Relaxed structures: MnFeCoNi

In MnFeCoNi, every Mn atom was replaced by Hf or Pt. Each began in the structure of MnFeCoNi, and the atoms and the lattice relaxed within its symmetry.

MnFeCoNi (Pmm2), spin-polarized, not the ground state, relaxed in PBEsol (VASP):
{"group": "Pmm2", "cell": {"a": 2.438, "b": 3.474, "c": 4.887}, "sites": [["Co", "1d", 0.5, 0.5, 0.7432], ["Fe", "1a", 0, 0, 0.9971], ["Mn", "1a", 0, 0, 0.5095], ["Ni", "1d", 0.5, 0.5, 0.2502]]}

PtFeCoNi (Pmm2), spin-polarized, relaxed in PBEsol (VASP):
{"group": "Pmm2", "cell": {"a": 2.61, "b": 3.509, "c": 5.213}, "sites": [["Co", "1d", 0.5, 0.5, 0.7623], ["Fe", "1a", 0, 0, 0.0017], ["Ni", "1d", 0.5, 0.5, 0.2343], ["Pt", "1a", 0, 0, 0.5018]]}

PtFeCoNi (Pmm2), held on the lattice of MnFeCoNi, spin-polarized, relaxed in PBEsol (VASP):
{"group": "Pmm2", "cell": {"a": 2.438, "b": 3.474, "c": 4.887}, "sites": [["Co", "1d", 0.5, 0.5, 0.7629], ["Fe", "1a", 0, 0, 0.0008], ["Ni", "1d", 0.5, 0.5, 0.2352], ["Pt", "1a", 0, 0, 0.5011]]}
